Relaxed structures: FeCoB

A uniaxial stress strained FeCoB along [100]. Positive strain is tensile. Indices refer to the conventional cell of the ordered crystal (Amm2). On the tetragonal axes of the simpler crystal in which Fe and Co aren't told apart, [100] is of the type <110>. The atoms and the rest of the lattice relaxed, so that the only stress is the imposed one.

FeCoB (Amm2), spin-polarized, relaxed in LAK (VASP) (doubtful):
{"group": "Amm2", "cell": {"a": 7.329, "b": 4.18, "c": 7.347}, "sites": [["B", "8f", 0.2508, 0.2364, 0.5002], ["Co", "2a", 0, 0, 0.4188], ["Co", "2b", 0.5, 0, 0.5832], ["Co", "4c", 0.1647, 0, 0.7514], ["Fe", "2a", 0, 0, 0.0885], ["Fe", "2b", 0.5, 0, 0.9122], ["Fe", "4c", 0.334, 0, 0.2468]]}

FeCoB (Amm2), -3% uniaxial strain along [100], spin-polarized, relaxed in PBE (VASP):
{"group": "Amm2", "cell": {"a": 6.884, "b": 4.286, "c": 7.118}, "sites": [["B", "8f", 0.2492, 0.2311, 0.4999], ["Co", "2a", 0, 0, 0.416], ["Co", "2b", 0.5, 0, 0.5853], ["Co", "4c", 0.1694, 0, 0.7565], ["Fe", "2a", 0, 0, 0.0818], ["Fe", "2b", 0.5, 0, 0.9176], ["Fe", "4c", 0.3322, 0, 0.2434]]}

FeCoB (Amm2), -1.5% uniaxial strain along [100], spin-polarized, relaxed in PBE (VASP):
{"group": "Amm2", "cell": {"a": 6.99, "b": 4.256, "c": 7.098}, "sites": [["B", "8f", 0.2496, 0.2328, 0.4998], ["Co", "2a", 0, 0, 0.4164], ["Co", "2b", 0.5, 0, 0.5847], ["Co", "4c", 0.1683, 0, 0.7557], ["Fe", "2a", 0, 0, 0.083], ["Fe", "2b", 0.5, 0, 0.917], ["Fe", "4c", 0.3334, 0, 0.244]]}

FeCoB (Amm2), +1.5% uniaxial strain along [100], spin-polarized, relaxed in PBE (VASP):
{"group": "Amm2", "cell": {"a": 7.203, "b": 4.196, "c": 7.062}, "sites": [["B", "8f", 0.2508, 0.2368, 0.4998], ["Co", "2a", 0, 0, 0.4171], ["Co", "2b", 0.5, 0, 0.5834], ["Co", "4c", 0.1653, 0, 0.7543], ["Fe", "2a", 0, 0, 0.0849], ["Fe", "2b", 0.5, 0, 0.916], ["Fe", "4c", 0.3357, 0, 0.2453]]}

FeCoB (Amm2), +3% uniaxial strain along [100], spin-polarized, relaxed in PBE (VASP):
{"group": "Amm2", "cell": {"a": 7.31, "b": 4.17, "c": 7.042}, "sites": [["B", "8f", 0.2511, 0.2389, 0.4999], ["Co", "2a", 0, 0, 0.4175], ["Co", "2b", 0.5, 0, 0.5826], ["Co", "4c", 0.1638, 0, 0.7538], ["Fe", "2a", 0, 0, 0.0853], ["Fe", "2b", 0.5, 0, 0.9157], ["Fe", "4c", 0.3366, 0, 0.2459]]}

FeCoB (Amm2), +3% uniaxial strain along [100], spin-polarized, relaxed in LAK (VASP) (doubtful):
{"group": "Amm2", "cell": {"a": 7.551, "b": 4.123, "c": 7.349}, "sites": [["B", "8f", 0.2509, 0.2409, 0.5], ["Co", "2a", 0, 0, 0.4193], ["Co", "2b", 0.5, 0, 0.5848], ["Co", "4c", 0.1642, 0, 0.75], ["Fe", "2a", 0, 0, 0.0883], ["Fe", "2b", 0.5, 0, 0.912], ["Fe", "4c", 0.3349, 0, 0.2479]]}

FeCoB (Amm2), +3% uniaxial strain along [100], other dimensions held, spin-polarized, relaxed in PBE (VASP):
{"group": "Amm2", "cell": {"a": 7.31, "b": 4.224, "c": 7.082}, "sites": [["B", "8f", 0.2511, 0.2352, 0.4999], ["Co", "2a", 0, 0, 0.4182], ["Co", "2b", 0.5, 0, 0.5823], ["Co", "4c", 0.1651, 0, 0.7547], ["Fe", "2a", 0, 0, 0.0844], ["Fe", "2b", 0.5, 0, 0.9165], ["Fe", "4c", 0.3354, 0, 0.2449]]}
